Relaxed structures: ZrNbNiP

Films of ZrNbNiP with (010) faces were cut to different thicknesses. Each has the bulk's composition, and bare surfaces. Indices refer to the conventional cell of the ordered crystal (P21/m). The in-plane lattice was held at the bulk's, and all atoms relaxed.

ZrNbNiP (P21/m), relaxed in r2SCAN+rVV10:
{"group": "P2_1/m", "cell": {"a": 5.136, "b": 3.56, "c": 7.193, "beta": 110.39}, "sites": [["Nb", "2e", 0.2002, 0.75, 0.9269], ["Ni", "2e", 0.36, 0.25, 0.2019], ["P", "2e", 0.3595, 0.25, 0.7233], ["Zr", "2e", 0.2027, 0.75, 0.4197]]}

The (010) surface of ZrNbNiP (P21/m), 3.6 Å film, relaxed in r2SCAN:
8
Lattice="7.2132 -0.0012 0 -1.7933 4.8251 0 0 0 14.7763" pbc="T T F"
Zr 2.462 4.192 6.177
P 4.292 1.972 6.546
Ni 1.966 1.316 6.602
Nb -1.217 3.776 7.168
Nb 6.637 1.047 7.609
P 1.128 2.852 8.231
Ni 3.454 3.507 8.174
Zr 2.958 0.632 8.599

The (010) surface of ZrNbNiP (P21/m), 3.6 Å film, relaxed in PBEsol:
8
Lattice="7.1384 -0.0001 0 -1.774 4.7909 0 0 0 14.7763" pbc="T T F"
Zr 2.453 4.152 6.201
Ni 1.917 1.321 6.575
P 4.246 1.964 6.553
Nb -1.179 3.737 7.175
Nb 6.544 1.054 7.601
P 1.118 2.827 8.223
Ni 3.448 3.47 8.201
Zr 2.912 0.639 8.575

The (010) surface of ZrNbNiP (P21/m), 3.6 Å film, relaxed in r2SCAN+rVV10:
8
Lattice="7.1933 -0.0013 0 -1.7885 4.8147 0 0 0 14.7763" pbc="T T F"
Zr 2.435 4.182 6.167
P 4.282 1.969 6.537
Ni 1.968 1.317 6.612
Nb -1.208 3.767 7.169
Nb 6.613 1.046 7.607
P 1.122 2.844 8.239
Ni 3.436 3.497 8.164
Zr 2.97 0.631 8.609

The (010) surface of ZrNbNiP (P21/m), 5.3 Å film, relaxed in r2SCAN:
12
Lattice="7.2132 -0.0012 0 -1.7933 4.8251 0 0 0 16.5517" pbc="T T F"
P 4.61 1.833 6.378
Ni 0.792 1.643 6.59
Zr 2.765 3.92 6.566
Nb -0.9 3.765 6.846
Nb 6.284 0.92 8.276
Zr 2.669 1.038 8.276
Ni 4.425 2.997 8.276
P 1.001 3.19 8.276
Nb -0.9 3.765 9.706
Ni 0.792 1.643 9.962
Zr 2.765 3.92 9.986
P 4.61 1.833 10.174

The (010) surface of ZrNbNiP (P21/m), 5.3 Å film, relaxed in PBEsol:
12
Lattice="7.1384 -0.0001 0 -1.774 4.7909 0 0 0 16.5517" pbc="T T F"
P 4.562 1.81 6.398
Ni 0.785 1.647 6.57
Zr 2.725 3.877 6.567
Nb -0.884 3.752 6.827
Nb 6.223 0.916 8.276
Zr 2.647 1.024 8.276
Ni 4.394 2.99 8.276
P 0.979 3.157 8.276
Nb -0.884 3.752 9.725
Ni 0.785 1.647 9.982
Zr 2.725 3.877 9.984
P 4.562 1.81 10.154

The (010) surface of ZrNbNiP (P21/m), 5.3 Å film, relaxed in r2SCAN+rVV10:
12
Lattice="7.1933 -0.0013 0 -1.7885 4.8147 0 0 0 16.5517" pbc="T T F"
P 4.597 1.828 6.381
Ni 0.789 1.64 6.581
Zr 2.751 3.905 6.563
Nb -0.894 3.761 6.834
Nb 6.272 0.92 8.276
Zr 2.663 1.035 8.276
Ni 4.422 2.998 8.276
P 0.991 3.177 8.276
Nb -0.894 3.761 9.717
Ni 0.789 1.64 9.971
Zr 2.751 3.905 9.989
P 4.597 1.828 10.17

The (010) surface of ZrNbNiP (P21/m), 7.1 Å film, relaxed in r2SCAN:
16
Lattice="7.2132 -0.0012 0 -1.7933 4.8251 0 0 0 18.3275" pbc="T T F"
P 4.64 1.861 6.424
Ni 0.792 1.564 6.538
Zr 2.81 3.868 6.598
Nb -0.91 3.797 6.746
Zr 2.693 0.993 8.238
P 0.897 3.121 8.221
Nb 6.326 0.948 8.285
Ni 4.54 3.038 8.344
Ni 0.88 1.785 9.984
Nb -0.906 3.876 10.042
P 4.523 1.703 10.107
Zr 2.727 3.831 10.09
Nb 6.33 1.027 11.581
Zr 2.61 0.956 11.73
Ni 4.627 3.26 11.789
P 0.78 2.963 11.903

The (010) surface of ZrNbNiP (P21/m), 7.1 Å film, relaxed in PBEsol:
16
Lattice="7.1384 -0.0001 0 -1.774 4.7909 0 0 0 18.3275" pbc="T T F"
P 4.61 1.842 6.439
Ni 0.788 1.602 6.523
Zr 2.76 3.832 6.601
Nb -0.89 3.798 6.748
Zr 2.666 0.981 8.237
P 0.884 3.1 8.247
Nb 6.263 0.943 8.293
Ni 4.484 3.029 8.334
Ni 0.88 1.762 9.994
Nb -0.899 3.848 10.035
P 4.481 1.69 10.08
Zr 2.698 3.809 10.09
Nb 6.254 0.993 11.58
Zr 2.605 0.959 11.727
Ni 4.576 3.188 11.804
P 0.754 2.949 11.889

The (010) surface of ZrNbNiP (P21/m), 7.1 Å film, relaxed in r2SCAN+rVV10:
16
Lattice="7.1933 -0.0013 0 -1.7885 4.8147 0 0 0 18.3275" pbc="T T F"
P 4.632 1.851 6.424
Ni 0.789 1.575 6.535
Zr 2.789 3.854 6.591
Nb -0.899 3.793 6.741
Zr 2.684 0.989 8.24
P 0.892 3.113 8.233
Nb 6.312 0.946 8.291
Ni 4.526 3.037 8.334
Ni 0.879 1.777 9.993
Nb -0.907 3.867 10.036
P 4.513 1.701 10.095
Zr 2.721 3.824 10.088
Nb 6.304 1.02 11.586
Zr 2.615 0.96 11.736
Ni 4.616 3.238 11.792
P 0.773 2.962 11.904

The (010) surface of ZrNbNiP (P21/m), 8.9 Å film, relaxed in r2SCAN:
20
Lattice="7.2132 -0.0012 0 -1.7933 4.8251 0 0 0 20.103" pbc="T T F"
P 4.659 1.825 6.41
Ni 0.744 1.579 6.533
Zr 2.751 3.865 6.591
Nb -0.881 3.8 6.718
Zr 2.658 1.007 8.256
Nb 6.343 0.956 8.311
P 0.88 3.123 8.263
Ni 4.541 3.077 8.267
Ni 0.83 1.778 10.052
P 4.549 1.767 10.052
Nb -0.896 3.86 10.052
Zr 2.72 3.892 10.052
Zr 2.658 1.007 11.847
Nb 6.343 0.956 11.792
P 0.88 3.123 11.84
Ni 4.541 3.077 11.836
Nb -0.881 3.8 13.385
Zr 2.751 3.865 13.512
Ni 0.744 1.579 13.57
P 4.659 1.825 13.693

The (010) surface of ZrNbNiP (P21/m), 8.9 Å film, relaxed in PBEsol:
20
Lattice="7.1384 -0.0001 0 -1.774 4.7909 0 0 0 20.103" pbc="T T F"
P 4.594 1.826 6.443
Ni 0.793 1.635 6.488
Zr 2.734 3.827 6.604
Nb -0.899 3.806 6.745
Nb 6.285 0.941 8.272
Zr 2.631 0.986 8.262
Ni 4.475 3.034 8.316
P 0.86 3.089 8.273
Ni 0.814 1.747 10.052
P 4.527 1.705 10.052
Nb -0.89 3.836 10.052
Zr 2.683 3.846 10.052
Nb 6.285 0.941 11.831
Zr 2.631 0.986 11.841
Ni 4.475 3.034 11.787
P 0.86 3.089 11.83
Nb -0.899 3.806 13.358
Zr 2.734 3.827 13.499
Ni 0.793 1.635 13.615
P 4.594 1.826 13.66

The (010) surface of ZrNbNiP (P21/m), 8.9 Å film, relaxed in r2SCAN+rVV10:
20
Lattice="7.1933 -0.0013 0 -1.7885 4.8147 0 0 0 20.103" pbc="T T F"
P 4.649 1.818 6.413
Ni 0.737 1.584 6.532
Zr 2.739 3.852 6.588
Nb -0.876 3.797 6.716
Zr 2.651 1.004 8.258
Nb 6.327 0.953 8.316
P 0.876 3.115 8.268
Ni 4.53 3.071 8.268
Ni 0.83 1.771 10.052
P 4.536 1.762 10.052
Nb -0.894 3.852 10.052
Zr 2.714 3.881 10.052
Zr 2.651 1.004 11.845
Nb 6.327 0.953 11.787
P 0.876 3.115 11.835
Ni 4.53 3.071 11.835
Nb -0.876 3.797 13.387
Zr 2.739 3.852 13.515
Ni 0.737 1.584 13.571
P 4.649 1.818 13.69
